Relaxed structures: Mg2SiGeO6

One point defect at a time was put into Mg2SiGeO6: O vacancy (next to 1 Ge and 2 Mg); Mg vacancy (6-fold site). The perfect cell has 30 atoms. Its lattice was held, and the atoms relaxed.

A neutral O vacancy (next to 1 Ge and 2 Mg) in Mg2SiGeO6 (Cm), 30-atom cell, relaxed in PBE (VASP):
29
Lattice="1.4567 0 -6.2705 -5.5109 -4.3659 0.2291 -5.5109 4.3659 0.2291" pbc="T T T"
O -2.184 -1.523 -5.125
Mg -0.07 -0.028 -5.121
O -2.136 1.455 -5.129
Mg -5.581 -1.427 -4.892
O -7.695 0.067 -4.896
Mg -5.603 1.455 -4.849
O -4.386 -2.911 -4.691
O -4.35 0.02 -4.586
O -4.35 2.891 -4.586
Si -2.834 -2.911 -4.097
Si -2.799 0.024 -4.053
Si -2.799 2.886 -4.053
O -1.111 -0.082 -3.352
O -6.622 -1.374 -3.123
O -6.602 1.455 -3.034
O -3.089 -1.498 -2.86
O -2.959 1.455 -2.833
O -8.6 0.042 -2.631
Ge -6.786 0 -1.757
Ge -6.786 2.911 -1.757
Ge -6.538 -2.911 -1.736
O -5.126 -0.048 -1.182
O -5.126 2.959 -1.182
Mg -3.788 -1.388 -0.869
Mg -3.878 1.455 -0.949
O -2.086 -0.131 -0.816
O -7.597 -1.325 -0.587
Mg -9.299 -0.067 -0.64
O -7.568 1.455 -0.61
